Orthorhombic TiNbFe3Pt3 from first principles

This crystal was modelled from V2Fe3Pt3 (Pmmm) by replacing V by Nb, then making a 2 + 2 superlattice of Nb and Ti (001) planes ({001} on the underlying tetragonal axes).

PBEsol: plane-wave DFT (VASP), gave the structure
MACE-MPA-0: machine-learned potential, relaxed for itself

Computing times, on virtual CPUs of a shared AMD EPYC server
Method | k-points | One run
PBEsol (VASP) | 8×8×2 | 8.3 min on 16 CPUs
r2SCAN (VASP) | 8×8×2 | 14 min on 16 CPUs
v2-sregTM (VASP) | 8×8×2 | 11 min on 16 CPUs
MACE-MPA-0 | n/a | under 1 s on 1 CPU
One run is the wall time to compute the 16-atom cell from scratch, at fixed geometry with those k-points, plus any analysis of its bands, orbitals and charges, which differs between methods.

The density of states is a broadened average over interpolated bands, and can be 20% or more from the value at the Fermi level itself. The spins were started parallel, and another order may lie lower.

The crystal is orthorhombic (Pmmm). Its primitive cell in extended XYZ format, in Å:
16
Lattice="3.7834 0 0 0 3.8312 0 0 0 14.9753" pbc="T T T"
Ti 0 0 1.783
Ti 0 0 5.705
Nb 0 0 9.187
Nb 0 0 13.276
Fe 1.892 0 0.022
Fe 1.892 0 7.466
Fe 0 1.916 0.023
Fe 0 1.916 7.465
Fe 0 1.916 3.744
Fe 0 1.916 11.231
Pt 1.892 0 3.744
Pt 1.892 0 11.231
Pt 1.892 1.916 1.822
Pt 1.892 1.916 9.294
Pt 1.892 1.916 5.665
Pt 1.892 1.916 13.169

Property | Method and value
Formation energy (eV/atom) | PBEsol gives −0.506, MACE-MPA-0 gives −0.464
Spin moment per atom (μB) | PBEsol gives 0.58
Volume per atom (Å³) | PBEsol gives 13.57, MACE-MPA-0 gives 14.16
Bulk modulus (GPa) | MACE-MPA-0 gives 208
Density of states within 0.4 eV of E_F (states/eV per atom) | PBEsol gives 0.77

It has no band gap in PBEsol, and the states at the Fermi level are mainly Fe d.

At 0 K, MACE-MPA-0 finds no imaginary vibration in a supercell of 64 atoms.